Relaxed structures: ScCr2Ge2

Biaxial strain was applied to ScCr2Ge2 in the (001) plane. Positive strain is tensile. The atoms and the rest of the lattice relaxed, so that the only stress is the imposed one.

ScCr2Ge2 (I4/mmm), spin-polarized, unstable to distortion according to a learned potential, relaxed in r2SCAN (our DFT code):
{"group": "I4/mmm", "cell": {"a": 3.909, "c": 11.016}, "sites": [["Cr", "4d", 0, 0.5, 0.25], ["Ge", "4e", 0, 0, 0.3916], ["Sc", "2a", 0, 0, 0]]}

ScCr2Ge2 (I4/mmm), spin-polarized, unstable to distortion according to a learned potential, relaxed in optB88-vdW (VASP):
{"group": "I4/mmm", "cell": {"a": 3.839, "c": 11.067}, "sites": [["Cr", "4d", 0, 0.5, 0.25], ["Ge", "4e", 0, 0, 0.389], ["Sc", "2a", 0, 0, 0]]}

ScCr2Ge2 (I4/mmm), spin-polarized, unstable to distortion according to a learned potential, relaxed in SOGGA (VASP):
{"group": "I4/mmm", "cell": {"a": 3.771, "c": 10.87}, "sites": [["Cr", "4d", 0, 0.5, 0.25], ["Ge", "4e", 0, 0, 0.3896], ["Sc", "2a", 0, 0, 0]]}

ScCr2Ge2 (I4/mmm), spin-polarized, unstable to distortion according to a learned potential, relaxed in HSEsol (our DFT code):
{"group": "I4/mmm", "cell": {"a": 3.895, "c": 11.065}, "sites": [["Cr", "4d", 0, 0.5, 0.25], ["Ge", "4e", 0, 0, 0.3938], ["Sc", "2a", 0, 0, 0]]}

ScCr2Ge2 (I4/mmm), -0.5% biaxial strain in the (001) plane, spin-polarized, relaxed in r2SCAN (our DFT code):
{"group": "I4/mmm", "cell": {"a": 3.889, "c": 11.051}, "sites": [["Cr", "4d", 0, 0.5, 0.25], ["Ge", "4e", 0, 0, 0.3919], ["Sc", "2a", 0, 0, 0]]}

ScCr2Ge2 (I4/mmm), -0.5% biaxial strain in the (001) plane, spin-polarized, relaxed in PBEsol (Quantum ESPRESSO):
{"group": "I4/mmm", "cell": {"a": 3.767, "c": 10.925}, "sites": [["Cr", "4d", 0, 0.5, 0.25], ["Ge", "4e", 0, 0, 0.3898], ["Sc", "2a", 0, 0, 0]]}

ScCr2Ge2 (I4/mmm), -0.5% biaxial strain in the (001) plane, spin-polarized, relaxed in SOGGA (VASP):
{"group": "I4/mmm", "cell": {"a": 3.752, "c": 10.908}, "sites": [["Cr", "4d", 0, 0.5, 0.25], ["Ge", "4e", 0, 0, 0.39], ["Sc", "2a", 0, 0, 0]]}

ScCr2Ge2 (I4/mmm), -0.5% biaxial strain in the (001) plane, spin-polarized, relaxed in HSEsol (our DFT code):
{"group": "I4/mmm", "cell": {"a": 3.875, "c": 11.098}, "sites": [["Cr", "4d", 0, 0.5, 0.25], ["Ge", "4e", 0, 0, 0.3942], ["Sc", "2a", 0, 0, 0]]}

ScCr2Ge2 (I4/mmm), -0.5% biaxial strain in the (001) plane, spin-polarized, relaxed in HSE06 (our DFT code):
{"group": "I4/mmm", "cell": {"a": 3.923, "c": 11.218}, "sites": [["Cr", "4d", 0, 0.5, 0.25], ["Ge", "4e", 0, 0, 0.3946], ["Sc", "2a", 0, 0, 0]]}

ScCr2Ge2 (I4/mmm), -1% biaxial strain in the (001) plane, spin-polarized, relaxed in r2SCAN (our DFT code):
{"group": "I4/mmm", "cell": {"a": 3.87, "c": 11.084}, "sites": [["Cr", "4d", 0, 0.5, 0.25], ["Ge", "4e", 0, 0, 0.3923], ["Sc", "2a", 0, 0, 0]]}

ScCr2Ge2 (I4/mmm), -1% biaxial strain in the (001) plane, spin-polarized, relaxed in PBEsol (Quantum ESPRESSO):
{"group": "I4/mmm", "cell": {"a": 3.748, "c": 10.964}, "sites": [["Cr", "4d", 0, 0.5, 0.25], ["Ge", "4e", 0, 0, 0.3902], ["Sc", "2a", 0, 0, 0]]}

ScCr2Ge2 (I4/mmm), -1% biaxial strain in the (001) plane, spin-polarized, relaxed in SOGGA (VASP):
{"group": "I4/mmm", "cell": {"a": 3.733, "c": 10.947}, "sites": [["Cr", "4d", 0, 0.5, 0.25], ["Ge", "4e", 0, 0, 0.3903], ["Sc", "2a", 0, 0, 0]]}

ScCr2Ge2 (I4/mmm), -1% biaxial strain in the (001) plane, spin-polarized, relaxed in HSEsol (our DFT code):
{"group": "I4/mmm", "cell": {"a": 3.855, "c": 11.131}, "sites": [["Cr", "4d", 0, 0.5, 0.25], ["Ge", "4e", 0, 0, 0.3945], ["Sc", "2a", 0, 0, 0]]}

ScCr2Ge2 (I4/mmm), -1% biaxial strain in the (001) plane, spin-polarized, relaxed in HSE06 (our DFT code):
{"group": "I4/mmm", "cell": {"a": 3.903, "c": 11.251}, "sites": [["Cr", "4d", 0, 0.5, 0.25], ["Ge", "4e", 0, 0, 0.3949], ["Sc", "2a", 0, 0, 0]]}

ScCr2Ge2 (I4/mmm), -1.5% biaxial strain in the (001) plane, spin-polarized, relaxed in r2SCAN (our DFT code):
{"group": "I4/mmm", "cell": {"a": 3.85, "c": 11.117}, "sites": [["Cr", "4d", 0, 0.5, 0.25], ["Ge", "4e", 0, 0, 0.3926], ["Sc", "2a", 0, 0, 0]]}

ScCr2Ge2 (I4/mmm), -1.5% biaxial strain in the (001) plane, spin-polarized, relaxed in PBEsol (Quantum ESPRESSO):
{"group": "I4/mmm", "cell": {"a": 3.729, "c": 11.005}, "sites": [["Cr", "4d", 0, 0.5, 0.25], ["Ge", "4e", 0, 0, 0.3905], ["Sc", "2a", 0, 0, 0]]}

ScCr2Ge2 (I4/mmm), -1.5% biaxial strain in the (001) plane, spin-polarized, relaxed in optB88-vdW (VASP):
{"group": "I4/mmm", "cell": {"a": 3.781, "c": 11.191}, "sites": [["Cr", "4d", 0, 0.5, 0.25], ["Ge", "4e", 0, 0, 0.39], ["Sc", "2a", 0, 0, 0]]}

ScCr2Ge2 (I4/mmm), -1.5% biaxial strain in the (001) plane, spin-polarized, relaxed in SOGGA (VASP):
{"group": "I4/mmm", "cell": {"a": 3.715, "c": 10.988}, "sites": [["Cr", "4d", 0, 0.5, 0.25], ["Ge", "4e", 0, 0, 0.3906], ["Sc", "2a", 0, 0, 0]]}

ScCr2Ge2 (I4/mmm), -1.5% biaxial strain in the (001) plane, spin-polarized, relaxed in HSEsol (our DFT code):
{"group": "I4/mmm", "cell": {"a": 3.836, "c": 11.164}, "sites": [["Cr", "4d", 0, 0.5, 0.25], ["Ge", "4e", 0, 0, 0.3948], ["Sc", "2a", 0, 0, 0]]}

ScCr2Ge2 (I4/mmm), -1.5% biaxial strain in the (001) plane, spin-polarized, relaxed in HSE06 (our DFT code):
{"group": "I4/mmm", "cell": {"a": 3.883, "c": 11.285}, "sites": [["Cr", "4d", 0, 0.5, 0.25], ["Ge", "4e", 0, 0, 0.3952], ["Sc", "2a", 0, 0, 0]]}

ScCr2Ge2 (I4/mmm), -1.5% biaxial strain in the (001) plane, other dimensions held, spin-polarized, relaxed in r2SCAN (our DFT code):
{"group": "I4/mmm", "cell": {"a": 3.85, "c": 11.02}, "sites": [["Cr", "4d", 0, 0.5, 0.25], ["Ge", "4e", 0, 0, 0.3922], ["Sc", "2a", 0, 0, 0]]}

ScCr2Ge2 (I4/mmm), -1.5% biaxial strain in the (001) plane, other dimensions held, spin-polarized, relaxed in PBEsol (Quantum ESPRESSO):
{"group": "I4/mmm", "cell": {"a": 3.729, "c": 10.888}, "sites": [["Cr", "4d", 0, 0.5, 0.25], ["Ge", "4e", 0, 0, 0.3903], ["Sc", "2a", 0, 0, 0]]}

ScCr2Ge2 (I4/mmm), -1.5% biaxial strain in the (001) plane, other dimensions held, spin-polarized, relaxed in SOGGA (VASP):
{"group": "I4/mmm", "cell": {"a": 3.715, "c": 10.871}, "sites": [["Cr", "4d", 0, 0.5, 0.25], ["Ge", "4e", 0, 0, 0.3904], ["Sc", "2a", 0, 0, 0]]}

ScCr2Ge2 (I4/mmm), -1.5% biaxial strain in the (001) plane, other dimensions held, spin-polarized, relaxed in HSEsol (our DFT code):
{"group": "I4/mmm", "cell": {"a": 3.836, "c": 11.065}, "sites": [["Cr", "4d", 0, 0.5, 0.25], ["Ge", "4e", 0, 0, 0.3944], ["Sc", "2a", 0, 0, 0]]}

ScCr2Ge2 (I4/mmm), -1.5% biaxial strain in the (001) plane, other dimensions held, spin-polarized, relaxed in HSE06 (our DFT code):
{"group": "I4/mmm", "cell": {"a": 3.883, "c": 11.185}, "sites": [["Cr", "4d", 0, 0.5, 0.25], ["Ge", "4e", 0, 0, 0.3948], ["Sc", "2a", 0, 0, 0]]}
